Magnetic moments of Cu2CrSiO5 (P4/nmm)

The starting structure is that of Li2TiSiO5 (P4/nmm), with Ti replaced by Cr, and Li replaced by Cu.

Method
VASP relaxed the atoms and the lattice in PBE+U, with PBE PAW potentials (O, Si, Cr_pv, Cu), a 520 eV cutoff, Gaussian smearing of 0.05 eV, U = 3.7 eV on Cr d and 4×4×6 k-points along the computed cell's own vectors. r2SCAN was run once at that geometry, with no U, from the same starting spins. Its potential for Cr has the 3p shell in the core. The spins are collinear and spin–orbit coupling is left out, so no moment has an orbital part. An atom's moment is the part within a sphere round it, so the atoms' moments needn't add up to the cell's. In a test, such moments on V to Ni lay typically 0.2 to 0.4 μB from measured ordered moments. In a test, a search of spin orders like the one below ended with antiparallel spins for three in four known antiferromagnets, and with parallel ones for seven in eight ferromagnets.

Computing times, on virtual CPUs of a shared server
Method | k-points | Work | Runs | Total CPU time
PBE+U (VASP) | 4×4×6 | 1 cell of 18 atoms, relaxed | 9 | 2.3 h
r2SCAN (VASP) | 4×4×6 | 1 cell of 18 atoms, fixed geometry | 1 | 30 min
A total includes any relaxation, mostly from another method's geometry, and further runs for band edges, spin states, other properties or references, whose cells and meshes can differ.

A machine-learned potential finds that the relaxed structure, once disturbed, distorts and gains about 14 meV per atom or more. In a metal, r2SCAN tends to overstate moments. The PBE+U formation energy is against the pure elements, each relaxed by the same method but with no U on Cr. It includes the fitted corrections of Wang et al. (2021) that the Materials Project uses: −0.687 eV for each O and −1.999 eV for each Cr. In a test on known compounds, such values lay typically 0.05 eV per atom from measured enthalpies, and over 0.18 in one case of ten. It doesn't show whether the crystal is stable against other compounds.

Results
Net spin moment of the 18-atom cell: PBE+U gives 4.00 μB, r2SCAN gives 4.00 μB
Formation energy: PBE+U gives −1.882 eV/atom
Volume: PBE+U gives 10.74 Å³ per atom

In PBE+U the state given has antiparallel spins that don't cancel, and no gap or one of under 0.1 eV. Its spins started with sizes of 4 μB on Cr and 1 μB on Cu. The crystal was first relaxed from a start with parallel spins, and two other patterns of signs were then tried at that geometry. The lower lay 8 meV per atom of Cr or Cu below the first state, so it was relaxed in its turn and is the one given. The first had parallel spins, with a net moment of 8.00 μB for this cell. So small a difference leaves the true order open. The relaxation kept the symmetry of the atoms and their starting spins. Any distortions of under 0.02 Å were then averaged out.

Structure
The crystal is tetragonal (P4/nmm). Its 18-atom cell in fractional coordinates:
a, b, c = 6.766, 6.766, 4.223 Å; α, β, γ = 90°, 90°, 90°
O 0.5 0 0.3241
O 0 0.5 0.6759
O 0.5 0.298 0.7826
O 0.5 0.702 0.7826
O 0.702 0.5 0.2174
O 0 0.798 0.2174
O 0 0.202 0.2174
O 0.298 0.5 0.2174
O 0.798 0 0.7826
O 0.202 0 0.7826
Si 0.5 0.5 0
Si 0 0 0
Cr 0.5 0 0.8639
Cr 0 0.5 0.1361
Cu 0.75 0.25 0.5
Cu 0.25 0.75 0.5
Cu 0.25 0.25 0.5
Cu 0.75 0.75 0.5

Spin moments in μB, in the same order of atoms:
PBE+U: −0.04 −0.04 −0.06 −0.06 −0.06 −0.06 −0.06 −0.06 −0.06 −0.06 0.01 0.01 2.90 2.90 −0.35 −0.35 −0.35 −0.35
r2SCAN: 0.05 0.05 −0.06 −0.06 −0.06 −0.06 −0.06 −0.06 −0.06 −0.06 0.01 0.01 2.82 2.82 −0.37 −0.37 −0.37 −0.37